Mn2GaAl2Pb (P4mm)

Mn2GaAl2Pb was derived from Mn2GaAl2Ge (P4mm; itself made from MnAlGe by substitution) by replacing Ge by Pb.

PBE: plane-wave DFT (Quantum ESPRESSO), gave the structure
PET-OMat-S: machine-learned potential, relaxed for itself
r2SCAN+rVV10: meta-GGA DFT (VASP), at the PBE geometry

Computing times, on virtual CPUs of a shared server
Method | k-points | One run
PBE (Quantum ESPRESSO) | 9×9×6 | 98 s on 8 CPUs
r2SCAN+rVV10 (VASP) | 9×9×6 | not given
PET-OMat-S | n/a | under 1 s on 1 CPU
One run is the wall time to compute the 6-atom cell from scratch, at fixed geometry with those k-points, plus any analysis of its bands, orbitals and charges, which differs between methods.

The density of states is a broadened average over interpolated bands, and can be 20% or more from the value at the Fermi level itself. The formation energy's elemental references include antiferromagnetic fcc Mn. Bulk Mn2GaAl2Pb was computed with parallel spins. At its relaxed geometry under PBE, one antiparallel start ends about 200 meV per magnetic atom higher, and no other order was tried.

The crystal is tetragonal (P4mm). Its primitive cell in POSCAR format:
Mn2GaAl2Pb
1.0
-4.0234 0 0
0 -4.0234 0
0 0 6.2973
Al Mn Ga Pb
2 2 1 1
Direct
0 0 0.2574
0.5 0.5 0.7378
0.5 0 0.0114
0 0.5 0.0114
0.5 0.5 0.2929
0 0 0.6892

At 0 K, PET-OMat-S finds no imaginary vibration in a supercell of 48 atoms. In PBE it is unstable against its elements.

Property | Method and value
Formation energy (eV/atom) | PBE gives 0.037, PET-OMat-S gives 0.022
Spin moment per atom (μB) | PBE gives 0.69, r2SCAN+rVV10 gives 0.99
Volume per atom (Å³) | PBE gives 16.99, PET-OMat-S gives 16.99
Bulk modulus (GPa) | PET-OMat-S gives 77
Density of states at E_F (states/eV per atom) | PBE gives 0.42, r2SCAN+rVV10 gives 0.53

It has no band gap in PBE, and the states at the Fermi level are mainly Mn d.